Relaxed structures: MnGaGe

In MnGaGe, one Ge atom in 8 was replaced by Sc, Nb or Ta. All runs used one cell of 24 atoms, in which the atoms and the lattice relaxed.

Sc substituting for Ge in MnGaGe (P4/nmm), 1 in 8, spin-polarized, relaxed in r2SCAN:
{"group": "I4mm", "cell": {"a": 8.082, "c": 11.942}, "sites": [["Ga", "2a", 0, 0, 0.1327], ["Ga", "2a", 0, 0, 0.6038], ["Ga", "4b", 0, 0.5, 0.0986], ["Ga", "8c", 0.2489, 0.2489, 0.8917], ["Ge", "2a", 0, 0, 0.3938], ["Ge", "4b", 0, 0.5, 0.3899], ["Ge", "8c", 0.2448, 0.2448, 0.1051], ["Mn", "8d", 0, 0.2507, 0.7453], ["Mn", "8d", 0, 0.256, 0.2524], ["Sc", "2a", 0, 0, 0.9143]]}

Sc substituting for Ge in MnGaGe (P4/nmm), 1 in 8, spin-polarized, relaxed in PBEsol:
{"group": "I4mm", "cell": {"a": 7.799, "c": 11.624}, "sites": [["Ga", "2a", 0, 0, 0.1219], ["Ga", "2a", 0, 0, 0.6153], ["Ga", "4b", 0, 0.5, 0.1001], ["Ga", "8c", 0.249, 0.249, 0.8912], ["Ge", "2a", 0, 0, 0.3952], ["Ge", "4b", 0, 0.5, 0.3898], ["Ge", "8c", 0.2439, 0.2439, 0.1093], ["Mn", "8d", 0, 0.2533, 0.2533], ["Mn", "8d", 0, 0.2644, 0.7452], ["Sc", "2a", 0, 0, 0.8916]]}

Nb substituting for Ge in MnGaGe (P4/nmm), 1 in 8, spin-polarized, relaxed in r2SCAN:
{"group": "I4mm", "cell": {"a": 8.174, "c": 11.752}, "sites": [["Ga", "2a", 0, 0, 0.1059], ["Ga", "2a", 0, 0, 0.6122], ["Ga", "4b", 0, 0.5, 0.1], ["Ga", "8c", 0.2448, 0.2448, 0.896], ["Ge", "2a", 0, 0, 0.3988], ["Ge", "4b", 0, 0.5, 0.3883], ["Ge", "8c", 0.2466, 0.2466, 0.1098], ["Mn", "8d", 0, 0.2452, 0.2543], ["Mn", "8d", 0, 0.2566, 0.7467], ["Nb", "2a", 0, 0, 0.8794]]}

Nb substituting for Ge in MnGaGe (P4/nmm), 1 in 8, spin-polarized, relaxed in PBEsol:
{"group": "I4mm", "cell": {"a": 7.808, "c": 11.529}, "sites": [["Ga", "2a", 0, 0, 0.0995], ["Ga", "2a", 0, 0, 0.615], ["Ga", "4b", 0, 0.5, 0.1023], ["Ga", "8c", 0.2477, 0.2477, 0.8957], ["Ge", "2a", 0, 0, 0.3961], ["Ge", "4b", 0, 0.5, 0.3887], ["Ge", "8c", 0.2476, 0.2476, 0.1129], ["Mn", "8d", 0, 0.2475, 0.2522], ["Mn", "8d", 0, 0.2622, 0.7494], ["Nb", "2a", 0, 0, 0.8668]]}

Ta substituting for Ge in MnGaGe (P4/nmm), 1 in 8, spin-polarized, relaxed in r2SCAN:
{"group": "I4mm", "cell": {"a": 8.171, "c": 11.731}, "sites": [["Ga", "2a", 0, 0, 0.1016], ["Ga", "2a", 0, 0, 0.6119], ["Ga", "4b", 0, 0.5, 0.1003], ["Ga", "8c", 0.2437, 0.2437, 0.8968], ["Ge", "2a", 0, 0, 0.3981], ["Ge", "4b", 0, 0.5, 0.3881], ["Ge", "8c", 0.2479, 0.2479, 0.1107], ["Mn", "8d", 0, 0.2451, 0.2541], ["Mn", "8d", 0, 0.2561, 0.7476], ["Ta", "2a", 0, 0, 0.8747]]}

Ta substituting for Ge in MnGaGe (P4/nmm), 1 in 8, spin-polarized, relaxed in PBEsol:
{"group": "I4mm", "cell": {"a": 7.813, "c": 11.518}, "sites": [["Ga", "2a", 0, 0, 0.0987], ["Ga", "2a", 0, 0, 0.6153], ["Ga", "4b", 0, 0.5, 0.1024], ["Ga", "8c", 0.2475, 0.2475, 0.8957], ["Ge", "2a", 0, 0, 0.3963], ["Ge", "4b", 0, 0.5, 0.3886], ["Ge", "8c", 0.2479, 0.2479, 0.1132], ["Mn", "8d", 0, 0.247, 0.2522], ["Mn", "8d", 0, 0.2629, 0.7494], ["Ta", "2a", 0, 0, 0.8661]]}
